Relaxed structures: CoAl

One point defect at a time was put into CoAl: Al vacancy; Co vacancy. The perfect cell has 32 atoms. Its lattice was held, and the atoms relaxed.

A neutral Al vacancy in CoAl (Pm-3m), 32-atom cell, relaxed in PBEsol:
{"group": "Fm-3m", "cell": {"a": 11.29}, "sites": [["Al", "4b", 0, 0, 0.5], ["Al", "8c", 0.25, 0.25, 0.25], ["Al", "24d", 0, 0.25, 0.25], ["Al", "24e", 0, 0, 0.2466], ["Co", "32f", 0.1244, 0.1244, 0.1244], ["Co", "32f", 0.1244, 0.1244, 0.3756]]}

A neutral Co vacancy in CoAl (Pm-3m), 32-atom cell, relaxed in PBEsol:
{"group": "Fm-3m", "cell": {"a": 11.29}, "sites": [["Al", "32f", 0.1219, 0.1219, 0.3781], ["Al", "32f", 0.1252, 0.1252, 0.1252], ["Co", "4a", 0, 0, 0], ["Co", "8c", 0.25, 0.25, 0.25], ["Co", "24d", 0, 0.25, 0.25], ["Co", "24e", 0, 0, 0.2464]]}
